Hf2InGa (Amm2)

This crystal was built from Hf2ZnGa (Amm2) by replacing Zn by In.

The geometry is from r2SCAN (our DFT code, 500 eV cutoff) under symmetry constraints. Values from PBEsol (our DFT code) follow a separate relaxation.

Computing times, on virtual CPUs of a shared Intel Xeon server
Method | k-points | One run
r2SCAN (our DFT code) | 9×11×11 | 3.6 min on 1 CPU
r2SCAN (VASP) | 9×11×11 | not given
PBEsol (our DFT code) | 9×11×11 | 2.1 min on 1 CPU
r2SCAN+SOC (our DFT code) | 9×11×11 | 4 min on 2 CPUs
HSE06 (our DFT code) | 7×9×9 | 1.9 min on 6 CPUs
HISS (our DFT code) | 7×9×9 | 2 min on 6 CPUs
One run is the wall time to compute the 4-atom cell from scratch, at fixed geometry with those k-points, plus any analysis of its bands, orbitals and charges, which differs between methods.

The plasma energy is the unscreened one, from the bands' slopes on the Fermi surface, which was sampled on a fine grid of its own, and not on the k-mesh. It is not the plasmon's energy, which is shifted by transitions between bands. Among metals that have been measured, Drude fits to optical data mostly come within 10% of such values for simple and noble metals. They are up to about 40% lower for transition metals and their compounds, and lower still for strongly correlated ones. The mean over directions is a root mean square. Spin-orbit coupling can matter with Hf: in tests on metals with 5d elements, it lowered the plasma energy by 5% typically and 17% at most. The product ρλ of resistivity and mean free path follows from the Fermi surface alone, which was sampled on a fine grid of its own, and not on the k-mesh. It assumes one mean free path λ for all electrons, and gives neither ρ nor λ by itself. The smaller it is, the less resistivity a thin film's or wire's surfaces add. As a guide to real films it is rough: among metals that have been measured, fits to resistivity against thickness match it for some, and are larger for most, at times tenfold. The mean over directions is a harmonic one. Spin-orbit coupling can matter with Hf: in tests on W and Pt, it raised ρλ by 10 to 25%.

Method | Formation energy (eV/atom) | Volume per atom (Å³) | Drude plasma energy (mean over directions), in eV | Resistivity times mean free path, ρλ (mean over directions), in 10⁻¹⁶ Ω m²
r2SCAN | −0.325 | 20.14 | 5.09 | 12.3
PBEsol | −0.303 | 19.73 | 4.95 | 12.1

It has no band gap in r2SCAN, and the states at the Fermi level are mainly Hf d. It has none in HSE06 or HISS either.

At 0 K, PBEsol finds no imaginary vibration in a supercell of 192 atoms, though the machine-learned potential PET-OMat-S finds a vibration that is very soft or unstable.

The crystal is orthorhombic (Amm2). Its primitive cell in fractional coordinates:
a, b, c = 4.247, 5.896, 5.896 Å; α, β, γ = 33.08°, 90°, 90°
In 0 0.2636 0.2636
Ga 0.5 0.4125 0.4125
Hf 0 0.9991 0.9991
Hf 0.5 0.6588 0.6588